Relaxed structures: TiSi

The amount of Nb in TiSi was varied, by putting it in place of one Ti atom in cells of 32, 16 and 8 atoms. In each cell the atoms and the lattice relaxed.

Nb substituting for Ti in TiSi (Pnma), 6.25% Nb, relaxed in PBE:
32
Lattice="-5.0134 -6.5317 0 -5.0146 6.5327 0 -5.014 0.0005 -7.3067" pbc="T T T"
Ti -9.376 -5.382 -6.393
Si -10.768 -2.983 -6.393
Nb -8.162 -2.12 -6.393
Si -11.805 0.288 -6.393
Si -6.787 0.306 -6.393
Ti -9.386 1.145 -6.393
Si -10.737 3.549 -6.393
Ti -8.165 4.418 -6.393
Ti -6.878 -4.412 -4.568
Si -9.315 -3.573 -4.554
Ti -10.671 -1.15 -4.567
Ti -5.658 -1.147 -4.57
Si -8.252 -0.269 -4.558
Ti -6.876 2.12 -4.562
Si -9.294 2.978 -4.562
Si -8.25 6.24 -4.564
Ti -8.167 -2.116 -2.752
Si -6.786 -6.243 -2.742
Si -5.748 -2.972 -2.746
Si -6.786 0.289 -2.738
Ti -9.384 1.148 -2.74
Ti -4.37 1.147 -2.74
Si -5.748 3.561 -2.734
Ti -8.168 4.416 -2.728
Ti -6.876 -4.413 -0.918
Si -4.301 -3.574 -0.926
Ti -5.657 -1.151 -0.913
Si -8.249 -0.292 -0.916
Si -3.238 -0.269 -0.922
Ti -6.879 2.12 -0.912
Si -4.28 2.977 -0.918
Ti -5.658 5.385 -0.91

Nb substituting for Ti in TiSi (Pnma), 12.5% Nb, relaxed in PBE:
16
Lattice="5.0203 -0.001 3.6584 5.0203 -0.001 -3.6584 -0.0012 6.5297 0" pbc="T T T"
Ti 5.668 1.144 -2.744
Si 4.281 3.551 -2.744
Ti 3.153 2.12 -0.918
Ti 8.174 2.119 -0.911
Si 5.736 2.956 -0.906
Ti 4.377 5.38 -0.913
Si 1.781 6.257 -0.924
Si 6.801 6.256 -0.905
Si 3.245 0.303 0.915
Si 8.269 0.286 0.915
Ti 5.665 1.143 0.915
Si 4.303 3.55 0.915
Nb 1.867 4.41 0.915
Ti 6.882 4.414 0.915
Si 5.736 2.956 2.735
Ti 4.377 5.38 2.743

Nb substituting for Ti in TiSi (Pnma), 25% Nb, relaxed in PBE:
8
Lattice="0 0 3.6676 5.0272 -0.0019 0 -0.0025 6.5339 0" pbc="T T T"
Si 3.254 0.299 0.917
Ti 0.644 1.142 0.917
Si 4.303 3.547 0.917
Nb 1.869 4.416 0.917
Ti 3.158 2.12 2.751
Si 0.704 2.943 2.751
Ti 4.384 5.382 2.751
Si 1.784 6.279 2.751
